Crystal record: CaAuLi3 (I4mm)

This crystal was derived from CaAuZn3 (I4mm) by replacing Zn by Cd, then replacing Cd by Li.

The geometry is from r2SCAN (our DFT code, 500 eV cutoff) under symmetry constraints. Values from the hybrid HSE12+SOC (our DFT code), PBEsol (our DFT code) and the machine-learned potential MACE-MPA-0 follow a separate relaxation.

Computing times, on virtual CPUs of a shared AMD EPYC server
Method | k-points | One run
r2SCAN (our DFT code) | 10×10×10 | 76 s on 1 CPU
PBEsol (our DFT code) | 10×10×10 | 35 s on 1 CPU
LAK (VASP) | 10×10×10 | not given
HSE12+SOC (our DFT code) | 8×8×8 | 2.9 min on 16 CPUs
MACE-MPA-0 | n/a | under 1 s on 1 CPU
One run is the wall time to compute the 5-atom cell from scratch, at fixed geometry with those k-points, plus any analysis of its bands, orbitals and charges, which differs between methods.

HSE12+SOC tends to make a metal's bands too wide and its moments too large, so a GGA is often nearer to measurement. HSE12 is a refit of the screened hybrid HSE06, with more exact exchange. The density of states is a broadened average over interpolated bands, and can be 20% or more from the value at the Fermi level itself.

The crystal is tetragonal (I4mm). Its primitive cell in extended XYZ format, in Å:
5
Lattice="0 -4.1542 0 -4.1542 0 0 2.0771 -2.0771 -6.5892" pbc="T T T"
Ca 0 -4.154 -0.36
Li 0 -4.154 -5.275
Li -2.077 -4.154 -3.083
Li 0 -2.077 -3.083
Au -2.077 -2.077 -1.317

Property | r2SCAN | HSE12+SOC | PBEsol | MACE-MPA-0
Formation energy (eV/atom) | −0.330 | n/a | −0.299 | −0.325
Volume per atom (Å³) | 22.74 | 23.01 | 22.13 | 22.96
Bulk modulus (GPa) | 22 | n/a | 22 | 21
Density of states at E_F (states/eV per atom) | 0.48 | 0.37 | 0.51 | n/a
Shear modulus (GPa) | 10 | n/a | 10 | 10
Debye temperature from elasticity (K) | 194 | n/a | 193 | 191
Highest phonon at Γ (cm⁻¹) | n/a | n/a | 357 | 339

It has no band gap in r2SCAN. It has none in HSE12+SOC either.

At 0 K, PBEsol finds no imaginary vibration at the zone centre.